Relaxed structures: Ta2ZnS4

In Ta2ZnS4, one Zn atom in 4 was replaced by Ni or Cd. All runs used one cell of 28 atoms, in which the atoms and the lattice relaxed.

Ni substituting for Zn in Ta2ZnS4 (P-3m1), 1 in 4, spin-polarized, relaxed in PBE+D3(BJ) (VASP):
{"group": "P-3m1", "cell": {"a": 6.712, "c": 11.941}, "sites": [["Ni", "1b", 0, 0, 0.5], ["S", "2d", "1/3", "2/3", 0.6276], ["S", "2d", "1/3", "2/3", 0.885], ["S", "6i", 0.1642, 0.3284, 0.3753], ["S", "6i", 0.1667, 0.3334, 0.1148], ["Ta", "2c", 0, 0, 0.2427], ["Ta", "6i", 0.0021, 0.5011, 0.2423], ["Zn", "3f", 0, 0.5, 0.5]]}

Cd substituting for Zn in Ta2ZnS4 (P-3m1), 1 in 4, relaxed in PBE+D3(BJ) (VASP):
{"group": "P-3m1", "cell": {"a": 6.719, "c": 12.271}, "sites": [["Cd", "1b", 0, 0, 0.5], ["S", "2d", "1/3", "2/3", 0.6327], ["S", "2d", "1/3", "2/3", 0.8902], ["S", "6i", 0.1658, 0.3316, 0.1115], ["S", "6i", 0.1715, 0.343, 0.3633], ["Ta", "2c", 0, 0, 0.2373], ["Ta", "6i", 0.0019, 0.5009, 0.7662], ["Zn", "3f", 0, 0.5, 0.5]]}
